Relaxed structures: Pb2STe

In Pb2STe, one S atom in 7 was replaced by P, Cl or Se. All runs used one cell of 28 atoms, in which the atoms and the lattice relaxed.

P substituting for S in Pb2STe (R-3m), 1 in 7, relaxed in PBEsol (Quantum ESPRESSO):
{"group": "R-3", "cell": {"a": 11.484, "c": 21.412}, "sites": [["P", "3a", 0, 0, 0], ["Pb", "6c", 0, 0, 0.2584], ["Pb", "18f", 0.0439, 0.2298, 0.9261], ["Pb", "18f", 0.0483, 0.2387, 0.4079], ["S", "18f", 0.0466, 0.2373, 0.6669], ["Te", "3b", 0, 0, 0.5], ["Te", "18f", 0.0484, 0.2385, 0.1665]]}

Se substituting for S in Pb2STe (R-3m), 1 in 7, relaxed in PBEsol (Quantum ESPRESSO):
{"group": "R-3", "cell": {"a": 11.573, "c": 21.47}, "sites": [["Pb", "6c", 0, 0, 0.2586], ["Pb", "18f", 0.0471, 0.2377, 0.4082], ["Pb", "18f", 0.0502, 0.2443, 0.9244], ["S", "18f", 0.0461, 0.2368, 0.6667], ["Se", "3a", 0, 0, 0], ["Te", "3b", 0, 0, 0.5], ["Te", "18f", 0.0502, 0.2377, 0.1657]]}
